Computed properties of Pb5SSe2Te2 (R3m)

The starting structure is that of PbSe (Fm-3m), with 2/5 of the Se replaced by Te and 1/5 of the Se replaced by S in one ordered arrangement.

How was it computed?
We optimised the atoms and lattice with plane-wave PBEsol, keeping the symmetry. We then ran the hybrid PBE0 on the result. For comparison we relaxed it with the machine-learned potential PET-MAD-S 1.6.

Computing times, on virtual CPUs of a shared Intel Xeon (Granite Rapids) server
Method | k-points | One run
PBEsol | 7×7×7 | 78 s on 4 CPUs
r2SCAN | 7×7×7 | 86 s on 4 CPUs
PBE0 | 4×4×4 | 4.8 min on 4 CPUs
PET-MAD-S 1.6 | n/a | under 1 s on 1 CPU
One run is the wall time to compute the 10-atom cell from scratch, at fixed geometry with those k-points, plus any analysis of its bands, orbitals and charges, which differs between methods.

Spin-orbit coupling is left out of the properties listed below, though the crystal holds Pb and Te. The formation energy's elemental references include the S8 molecule.

Where are the atoms?
The crystal is trigonal (R3m). Its primitive cell in fractional coordinates:
a, b, c = 4.382, 4.382, 18.05 Å; α, β, γ = 96.97°, 96.97°, 60°
S 0.4984 0.4984 0.4952
Se 0.2995 0.2995 0.8985
Se 0.103 0.103 0.3091
Te 0.8977 0.8977 0.6931
Te 0.7012 0.7012 0.1037
Pb 0.9982 0.9982 0.9946
Pb 0.6008 0.6008 0.8025
Pb 0.1945 0.1945 0.5836
Pb 0.8021 0.8021 0.4062
Pb 0.4045 0.4045 0.2134

What does the calculation predict?
Band gap (eV): PBEsol gives 0.35, PBE0 gives 1.36
Formation energy (eV/atom): PBEsol gives −0.468, PET-MAD-S 1.6 gives −0.612
Volume per atom (Å³): PBEsol gives 29.71, PET-MAD-S 1.6 gives 31.16
Bulk modulus (GPa): PET-MAD-S 1.6 gives 45
Harmonic-mean electron mass (m_e): PBEsol gives 0.117

In PBEsol the gap is nearly direct; the valence edge is mainly Te p, Se p and Pb s; the conduction edge is mainly Pb p.

What is known of its stability?
At 0 K, PET-MAD-S 1.6 finds no imaginary vibration in a supercell of 40 atoms.